Relaxed structures: Zr4PtSi

The amount of Ta in Zr4PtSi was varied, by putting it in place of one Zr atom in cells of 24 and 12 atoms. In each cell the atoms and the lattice relaxed.

Zr4PtSi (P4/mcc), relaxed in HSE06:
{"group": "P4/mcc", "cell": {"a": 6.628, "c": 5.407}, "sites": [["Pt", "2a", 0, 0, 0.25], ["Si", "2c", 0.5, 0.5, 0.25], ["Zr", "8m", 0.1606, 0.3427, 0]]}

Zr4PtSi (P4/mcc), relaxed in HSEsol:
{"group": "P4/mcc", "cell": {"a": 6.582, "c": 5.367}, "sites": [["Pt", "2a", 0, 0, 0.25], ["Si", "2c", 0.5, 0.5, 0.25], ["Zr", "8m", 0.1602, 0.3428, 0]]}

Ta substituting for Zr in Zr4PtSi (P4/mcc), 6.25% Ta, relaxed in r2SCAN:
24
Lattice="6.5701 -0.0203 5.4088 -0.0202 6.6518 5.4088 0.0202 -6.6518 5.4088" pbc="T T T"
Pt 0.015 0.029 1.344
Ta 1.095 -4.342 5.409
Zr 2.239 -1.111 5.409
Zr 4.331 1.079 5.409
Zr 1.032 2.276 5.409
Si 3.274 -3.355 6.726
Si 3.266 3.318 6.749
Zr 2.26 -5.569 8.089
Zr 5.533 -4.381 8.134
Zr 1.057 -2.3 8.099
Zr 4.32 -1.096 8.103
Zr 2.239 1.083 8.138
Zr 5.512 2.27 8.092
Zr 1.037 4.351 8.127
Zr 4.3 5.556 8.123
Si 3.286 -3.334 9.478
Pt 0.015 0.029 9.474
Pt 6.566 -0.025 9.462
Si 3.254 3.297 9.5
Zr 5.569 -2.347 10.818
Zr 2.25 -1.068 10.818
Zr 4.31 1.059 10.818
Zr 5.515 4.361 10.818
Pt 6.566 -0.025 12.173

Ta substituting for Zr in Zr4PtSi (P4/mcc), 6.25% Ta, relaxed in PBEsol:
24
Lattice="6.5196 -0.0191 5.3551 -0.019 6.5876 5.3551 0.019 -6.5876 5.3551" pbc="T T T"
Pt 0.015 0.026 1.332
Ta 1.085 -4.306 5.355
Zr 2.228 -1.094 5.355
Zr 4.293 1.067 5.355
Zr 1.024 2.257 5.355
Si 3.25 -3.321 6.666
Si 3.242 3.289 6.684
Zr 2.247 -5.519 8.014
Zr 1.048 -2.279 8.018
Zr 4.282 -1.08 8.021
Zr 5.471 2.252 8.013
Zr 1.029 4.309 8.047
Zr 4.263 5.508 8.045
Zr 5.49 -4.336 8.052
Zr 2.228 1.069 8.051
Si 3.261 -3.299 9.381
Pt 0.015 0.026 9.378
Pt 6.513 -0.024 9.369
Si 3.231 3.267 9.399
Zr 5.527 -2.325 10.71
Zr 2.237 -1.056 10.71
Zr 4.272 1.047 10.71
Zr 5.473 4.315 10.71
Pt 6.513 -0.024 12.051

Ta substituting for Zr in Zr4PtSi (P4/mcc), 6.25% Ta, relaxed in r2SCAN+SOC:
24
Lattice="6.577 -0.0197 5.3927 -0.0196 6.6521 5.3927 0.0196 -6.6521 5.3927" pbc="T T T"
Pt 0.016 0.029 1.34
Ta 1.097 -4.345 5.393
Zr 2.241 -1.108 5.393
Zr 4.338 1.078 5.393
Zr 1.034 2.275 5.393
Si 3.278 -3.355 6.707
Si 3.269 3.318 6.728
Zr 2.262 -5.569 8.066
Zr 5.537 -4.382 8.109
Zr 1.059 -2.3 8.074
Zr 4.325 -1.095 8.079
Zr 2.242 1.083 8.112
Zr 5.518 2.271 8.069
Zr 1.039 4.352 8.104
Zr 4.306 5.557 8.099
Pt 0.016 0.029 9.445
Pt 6.572 -0.024 9.434
Si 3.289 -3.334 9.45
Si 3.258 3.297 9.472
Zr 5.573 -2.342 10.785
Zr 2.25 -1.068 10.785
Zr 4.315 1.057 10.785
Zr 5.52 4.363 10.785
Pt 6.572 -0.024 12.137

Ta substituting for Zr in Zr4PtSi (P4/mcc), 6.25% Ta, relaxed in HSE06:
24
Lattice="6.5293 -0.0251 5.4009 -0.0249 6.6618 5.4009 0.0249 -6.6618 5.4009" pbc="T T T"
Pt 0.011 0.024 1.343
Ta 1.08 -4.344 5.401
Zr 2.215 -1.127 5.401
Zr 4.314 1.086 5.401
Zr 1.014 2.278 5.401
Si 3.26 -3.361 6.721
Si 3.241 3.318 6.74
Zr 2.239 -5.574 8.07
Zr 5.509 -4.393 8.125
Zr 1.048 -2.304 8.089
Zr 4.303 -1.103 8.096
Zr 2.214 1.087 8.132
Zr 5.484 2.269 8.078
Zr 1.023 4.357 8.113
Zr 4.278 5.559 8.107
Pt 6.528 -0.03 9.45
Si 3.266 -3.344 9.462
Pt 0.011 0.024 9.459
Si 3.235 3.301 9.482
Zr 5.54 -2.355 10.802
Zr 2.233 -1.074 10.802
Zr 4.292 1.068 10.802
Zr 5.486 4.366 10.802
Pt 6.528 -0.03 12.154

Ta substituting for Zr in Zr4PtSi (P4/mcc), 6.25% Ta, relaxed in HSEsol:
24
Lattice="6.488 -0.0253 5.3611 -0.0252 6.6127 5.3611 0.0252 -6.6127 5.3611" pbc="T T T"
Pt 0.012 0.024 1.333
Ta 1.072 -4.315 5.361
Zr 2.203 -1.114 5.361
Zr 4.286 1.074 5.361
Zr 1.004 2.263 5.361
Si 3.239 -3.337 6.673
Si 3.22 3.295 6.691
Zr 2.228 -5.538 8.014
Zr 1.039 -2.288 8.029
Zr 4.275 -1.091 8.034
Zr 5.452 2.252 8.018
Zr 4.25 5.522 8.049
Zr 5.477 -4.36 8.065
Zr 2.202 1.074 8.069
Zr 1.014 4.325 8.054
Si 3.245 -3.318 9.392
Pt 0.012 0.024 9.389
Pt 6.486 -0.03 9.38
Si 3.214 3.276 9.41
Zr 5.506 -2.336 10.722
Zr 2.221 -1.062 10.722
Zr 4.262 1.055 10.722
Zr 5.453 4.332 10.722
Pt 6.486 -0.03 12.064

Ta substituting for Zr in Zr4PtSi (P4/mcc), 12.5% Ta, relaxed in r2SCAN:
12
Lattice="0 0 5.3747 6.5223 -0.0457 0 -0.0455 6.665 0" pbc="T T T"
Zr 4.293 1.061 0
Ta 1.03 2.312 0
Zr 5.504 4.3 0
Zr 2.179 5.56 0
Pt 0.012 0.023 1.338
Si 3.209 3.292 1.3
Zr 2.214 1.084 2.687
Zr 5.473 2.259 2.687
Zr 1.006 4.342 2.687
Zr 4.245 5.548 2.687
Pt 0.012 0.023 4.037
Si 3.209 3.292 4.075

Ta substituting for Zr in Zr4PtSi (P4/mcc), 12.5% Ta, relaxed in PBEsol:
12
Lattice="0 0 5.3259 6.4753 -0.0408 0 -0.0406 6.5972 0" pbc="T T T"
Zr 4.256 1.05 0
Ta 1.026 2.282 0
Zr 5.466 4.258 0
Zr 2.173 5.512 0
Pt 0.009 0.02 1.326
Si 3.19 3.264 1.296
Zr 2.206 1.07 2.663
Zr 5.437 2.242 2.663
Zr 1 4.3 2.663
Zr 4.211 5.498 2.663
Pt 0.009 0.02 3.999
Si 3.19 3.264 4.03

Ta substituting for Zr in Zr4PtSi (P4/mcc), 12.5% Ta, relaxed in r2SCAN+SOC:
12
Lattice="0 0 5.3642 6.5314 -0.0428 0 -0.0426 6.6593 0" pbc="T T T"
Zr 4.3 1.059 0
Ta 1.035 2.304 0
Zr 5.51 4.303 0
Zr 2.183 5.56 0
Pt 0.012 0.024 1.335
Si 3.214 3.291 1.298
Zr 2.217 1.083 2.682
Zr 5.481 2.256 2.682
Zr 1.01 4.343 2.682
Zr 4.255 5.546 2.682
Pt 0.012 0.024 4.029
Si 3.214 3.291 4.067

Ta substituting for Zr in Zr4PtSi (P4/mcc), 12.5% Ta, relaxed in HSE06:
12
Lattice="0 0 5.3629 6.4889 -0.0517 0 -0.0513 6.6739 0" pbc="T T T"
Zr 4.28 1.068 0
Ta 1.01 2.32 0
Zr 5.476 4.302 0
Zr 2.158 5.557 0
Pt 0.01 0.019 1.335
Si 3.191 3.293 1.302
Zr 2.191 1.086 2.681
Zr 5.449 2.255 2.681
Zr 0.996 4.347 2.681
Zr 4.226 5.552 2.681
Pt 0.01 0.019 4.028
Si 3.191 3.293 4.061

Ta substituting for Zr in Zr4PtSi (P4/mcc), 12.5% Ta, relaxed in HSEsol:
12
Lattice="0 0 5.3263 6.4474 -0.0535 0 -0.0532 6.6223 0" pbc="T T T"
Zr 4.25 1.055 0
Ta 1.002 2.299 0
Zr 5.441 4.269 0
Zr 2.144 5.518 0
Pt 0.01 0.019 1.326
Si 3.169 3.267 1.295
Zr 2.18 1.071 2.663
Zr 5.415 2.237 2.663
Zr 0.986 4.312 2.663
Zr 4.195 5.511 2.663
Pt 0.01 0.019 4.001
Si 3.169 3.267 4.032
